Relaxed structures: BaSrGa4O8

One point defect at a time was put into BaSrGa4O8: Ba interstitial; Li interstitial; Cu interstitial. The perfect cell has 42 atoms. Its lattice was held, and the atoms relaxed.

A neutral Ba interstitial in BaSrGa4O8 (P-31m), 42-atom cell, relaxed in r2SCAN:
43
Lattice="8.0719 4.6603 0 8.0719 -4.6603 0 2.6906 4.6603 -8.128" pbc="T T T"
Ba 10.498 9.051 -8.014
O 8.601 2.279 -7.94
O 5.691 2.72 -7.57
Ga 10.53 2.896 -7.037
Ga 13.251 1.358 -6.54
O 12.364 2.943 -6.27
Ga 15.918 3.073 -6.292
Ga 10.715 5.994 -6.291
Ga 8.062 1.676 -6.225
O 9.809 4.375 -6.066
O 15.203 4.746 -6.002
O 6.964 6.114 -6.042
O 9.65 7.476 -5.973
O 9.908 1.455 -5.887
Ga 5.32 3.027 -5.819
O 4.463 4.643 -5.53
O 4.151 1.645 -5.279
O 7.027 2.724 -5.084
Sr 10.602 -0.652 -4.16
Ba 11.125 2.897 -4.064
Sr 7.779 4.83 -4.064
Sr 5.866 0.465 -3.968
O 9.227 -2.787 -3.044
O 8.722 0.243 -2.849
O 6.282 -1.526 -2.598
Ga 8.11 -1.461 -2.309
O 3.694 0.012 -2.241
O 6.422 1.886 -2.155
O 11.563 -1.559 -2.126
O 14.331 0.233 -2.086
O 9.188 3.299 -2.062
Ga 2.579 1.5 -1.903
O 11.705 1.802 -1.858
Ga 8.239 1.704 -1.837
Ga 5.298 3.319 -1.836
Ga 13.521 1.826 -1.588
Ga 10.829 3.414 -1.091
O 8.562 -1.628 -0.558
O 2.327 0.732 -0.188
Ba 5.483 0.364 -0.114
O 13.301 -1.466 0
Ba 10.714 0.028 0
O 8.287 1.429 0

A neutral Ba interstitial in BaSrGa4O8 (P-31m), 42-atom cell, relaxed in PBEsol:
43
Lattice="8.0449 4.6447 0 8.0449 -4.6447 0 2.6816 4.6447 -8.1282" pbc="T T T"
O 8.61 2.282 -7.973
Ba 10.436 9.06 -8.036
O 5.786 2.672 -7.563
Ga 10.501 2.906 -7.053
Ga 13.194 1.374 -6.508
Ga 15.881 3.081 -6.295
Ga 10.681 5.987 -6.293
Ga 8.025 1.692 -6.246
O 12.326 2.977 -6.227
O 9.739 4.378 -6.071
O 15.134 4.737 -6.002
O 6.952 6.114 -6.019
O 9.647 7.507 -5.991
O 9.879 1.45 -5.894
Ga 5.314 3.01 -5.832
O 4.493 4.631 -5.462
O 4.133 1.653 -5.249
O 7.007 2.711 -5.043
Sr 10.578 -0.639 -4.156
Ba 11.004 2.936 -4.064
Sr 7.713 4.837 -4.064
Sr 5.842 0.448 -3.972
O 9.201 -2.779 -3.086
O 8.68 0.239 -2.879
O 6.281 -1.562 -2.666
Ga 8.095 -1.462 -2.296
O 3.684 0.009 -2.235
O 11.509 -1.54 -2.126
O 14.271 0.212 -2.109
O 6.367 1.826 -2.138
O 9.123 3.311 -2.058
Ga 2.547 1.494 -1.882
O 11.63 1.772 -1.901
Ga 8.201 1.691 -1.835
Ga 5.272 3.286 -1.833
Ga 13.452 1.821 -1.62
Ga 10.779 3.387 -1.076
O 8.624 -1.702 -0.566
O 2.329 0.692 -0.155
Ba 5.416 0.367 -0.092
O 13.261 -1.463 0
Ba 10.696 0.018 0
O 8.311 1.395 0

A neutral Li interstitial in BaSrGa4O8 (P-31m), 42-atom cell, relaxed in r2SCAN:
43
Lattice="8.0719 4.6603 0 8.0719 -4.6603 0 2.6906 4.6603 -8.128" pbc="T T T"
Ba 8.106 4.687 -8.095
O 8.447 1.703 -8.018
O 13.531 7.498 -8.047
Ga 13.465 1.518 -6.426
Ga 10.847 3.127 -6.432
Ga 16.129 3.178 -6.314
Ga 10.743 6.225 -6.275
Ga 8.156 1.64 -6.195
Ga 5.376 3.08 -6.229
O 12.616 3.064 -5.87
O 7.153 6.291 -5.859
O 4.545 4.665 -5.776
O 9.831 7.771 -5.814
O 7.148 3.111 -5.716
O 9.975 4.622 -5.678
O 15.359 4.748 -5.729
O 12.492 6.256 -5.703
O 9.889 1.839 -5.494
Sr 5.44 -0.008 -4.078
Sr 10.799 -0.046 -4.05
Li 10.226 3.417 -4.064
Sr 7.795 4.82 -4.064
O 11.423 4.497 -2.634
O 9.057 3.031 -2.45
O 8.952 -3.085 -2.412
O 6.305 -1.608 -2.352
O 8.9 0.035 -2.425
O 3.568 2.966 -2.399
O 14.273 -0.02 -2.269
O 11.726 1.524 -2.258
O 6.258 1.581 -2.314
Ga 8.093 -1.535 -1.899
Ga 2.657 1.437 -1.933
Ga 8.052 1.565 -1.853
Ga 5.312 3.084 -1.814
Ga 13.49 1.561 -1.702
Ga 10.787 3.023 -1.697
O 8.344 -1.486 -0.081
O 2.749 1.154 -0.11
O 13.232 -1.426 0
Ba 10.759 0.002 0
O 7.956 1.62 0
Ba 8.066 4.618 -0.033

A neutral Li interstitial in BaSrGa4O8 (P-31m), 42-atom cell, relaxed in PBEsol:
43
Lattice="8.0449 4.6447 0 8.0449 -4.6447 0 2.6816 4.6447 -8.1282" pbc="T T T"
Ba 8.122 4.67 -8.08
O 8.527 1.737 -8.004
O 13.435 7.372 -8.048
Ga 13.435 1.5 -6.453
Ga 10.821 3.111 -6.434
Ga 16.071 3.183 -6.324
Ga 10.696 6.214 -6.276
Ga 8.145 1.643 -6.19
Ga 5.354 3.062 -6.237
O 12.601 3.053 -5.879
O 7.155 6.252 -5.874
O 4.516 4.646 -5.779
O 9.801 7.779 -5.811
O 7.134 3.129 -5.738
O 9.922 4.607 -5.684
O 15.295 4.75 -5.716
O 12.444 6.219 -5.69
O 9.869 1.844 -5.452
Sr 5.419 -0.018 -4.08
Li 10.193 3.405 -4.064
Sr 7.765 4.806 -4.064
Sr 10.77 -0.039 -4.048
O 11.383 4.465 -2.676
O 8.902 -3.098 -2.39
O 8.882 0.048 -2.438
O 3.534 2.958 -2.413
O 9.016 3.038 -2.444
O 6.279 -1.589 -2.349
O 14.253 -0.033 -2.254
O 6.209 1.557 -2.317
O 11.702 1.494 -2.249
Ga 8.071 -1.523 -1.891
Ga 2.649 1.414 -1.938
Ga 8.012 1.565 -1.853
Ga 5.279 3.07 -1.804
Ga 13.464 1.549 -1.675
Ga 10.762 3.007 -1.694
O 8.378 -1.387 -0.081
O 2.759 1.036 -0.125
O 13.082 -1.36 0
Ba 10.717 0.006 0
O 7.812 1.683 0
Ba 8.062 4.565 -0.048

A neutral Cu interstitial in BaSrGa4O8 (P-31m), 42-atom cell, relaxed in r2SCAN:
43
Lattice="8.0719 4.6603 0 8.0719 -4.6603 0 2.6906 4.6603 -8.128" pbc="T T T"
O 8.037 1.83 -8.099
Ba 8.196 4.641 -8.112
O 13.26 7.689 -8.038
Ga 13.483 1.53 -6.364
Ga 10.861 3.054 -6.428
Ga 8.132 1.579 -6.286
Ga 16.172 3.155 -6.326
Ga 10.771 6.201 -6.29
Ga 5.418 3.071 -6.221
O 9.953 1.506 -5.932
O 12.628 3.092 -5.887
O 7.194 6.268 -5.914
O 9.853 7.72 -5.778
O 7.182 3.042 -5.686
O 9.96 4.596 -5.728
O 15.359 4.699 -5.738
O 12.516 6.245 -5.714
O 4.709 4.662 -5.604
Sr 10.803 -0.023 -4.063
Cu 10.123 3.476 -4.064
Sr 13.493 4.636 -4.065
Sr 7.723 4.861 -4.064
O 6.389 -1.749 -2.524
O 9.028 -3.081 -2.442
O 8.921 0.019 -2.414
O 3.61 2.99 -2.39
O 9.072 3.057 -2.4
O 6.312 1.588 -2.35
O 3.672 -0.052 -2.196
O 14.312 -0.043 -2.214
O 11.708 1.499 -2.241
Ga 8.122 -1.567 -1.907
Ga 2.698 1.488 -1.842
Ga 13.488 1.539 -1.764
Ga 8.087 1.552 -1.838
Ga 5.353 3.058 -1.802
Ga 10.857 3.048 -1.7
O 8.043 -1.348 -0.09
O 10.506 -3.215 -0.029
O 13.233 -1.426 0
Ba 10.793 -0.017 0
O 7.913 1.645 0
Ba 8.15 4.562 -0.016

A neutral Cu interstitial in BaSrGa4O8 (P-31m), 42-atom cell, relaxed in PBEsol:
43
Lattice="8.0449 4.6447 0 8.0449 -4.6447 0 2.6816 4.6447 -8.1282" pbc="T T T"
O 7.951 1.907 -8.097
Ba 8.206 4.63 -8.104
O 13.127 7.645 -8.03
Ga 13.45 1.519 -6.38
Ga 10.846 3.027 -6.449
Ga 8.117 1.58 -6.288
Ga 16.13 3.155 -6.338
Ga 10.75 6.179 -6.292
Ga 5.419 3.054 -6.217
O 9.95 1.467 -5.966
O 7.204 6.218 -5.968
O 12.604 3.086 -5.875
O 9.84 7.711 -5.776
O 7.185 3.055 -5.671
O 9.956 4.558 -5.696
O 15.31 4.691 -5.718
O 12.501 6.193 -5.719
O 4.731 4.647 -5.556
Sr 10.779 -0.022 -4.067
Cu 10.007 3.512 -4.064
Sr 13.454 4.611 -4.061
Sr 7.628 4.885 -4.064
O 14.431 2.869 -2.572
O 8.992 -3.105 -2.457
O 8.932 0.012 -2.41
O 6.287 1.557 -2.352
O 3.593 2.975 -2.41
O 9.076 3.033 -2.432
O 11.675 1.476 -2.253
O 3.705 -0.061 -2.162
O 14.307 -0.059 -2.16
Ga 8.109 -1.575 -1.911
Ga 2.69 1.47 -1.84
Ga 8.069 1.535 -1.837
Ga 5.332 3.032 -1.79
Ga 13.455 1.527 -1.748
Ga 10.847 3.028 -1.679
O 7.987 -1.257 -0.098
O 10.369 -3.195 -0.032
O 13.092 -1.366 0
Ba 10.756 -0.017 0
O 7.799 1.69 0
Ba 8.138 4.513 -0.024
